Crystal record: K3CSe3F (R-3c)

This crystal was built from K3CS3F (R-3c; itself made from K3CO3F by substitution) by replacing S by Se.

Method
The geometry is from PBE (GPAW, 800 eV cutoff) under symmetry constraints. Single-point runs followed with the hybrid HSEsol (VASP). Values from the machine-learned potential SevenNet-0+D3(BJ) follow a separate relaxation.

Computing times, on virtual CPUs of a shared server
Method | k-points | One run
PBE (GPAW) | 4×4×4 | 3.4 min on 8 CPUs
HSEsol (VASP) | 2×2×2 | not given
SevenNet-0+D3(BJ) | n/a | under 1 s on 1 CPU
One run is the wall time to compute the 16-atom cell from scratch, at fixed geometry with those k-points, plus any analysis of its bands, orbitals and charges, which differs between methods.

A machine-learned potential finds that this structure, once disturbed, distorts and gains at least 56 meV per atom. The formation energy's elemental references include diamond-cubic C.

Structure
data_K3CSe3F
_symmetry_space_group_name_H-M 'R-3c'
_symmetry_Int_Tables_number 167
_cell_length_a 9.021
_cell_length_b 9.021
_cell_length_c 19.444
_cell_angle_alpha 90
_cell_angle_beta 90
_cell_angle_gamma 120
loop_
_atom_site_label
_atom_site_fract_x
_atom_site_fract_y
_atom_site_fract_z
C1 0 0 0.25
F1 0 0 0
Se1 0 0.2068 0.25
K1 0 0.5658 0.25

K has 2 F at 3.12 and 5 Se at 3.24 to 3.40 Å.

Stability
At 0 K, SevenNet-0+D3(BJ) finds it unstable, with imaginary vibration at the zone centre (down to 93i cm⁻¹).

Properties
Band gap (eV): PBE gives 1.27, HSEsol gives 2.20
Formation energy (eV/atom): PBE gives −0.906, SevenNet-0+D3(BJ) gives −0.985
Volume per atom (Å³): PBE gives 28.55, SevenNet-0+D3(BJ) gives 26.18

In PBE the gap is nearly direct; the valence edge is mainly Se p; the conduction edge is mainly C p and Se p.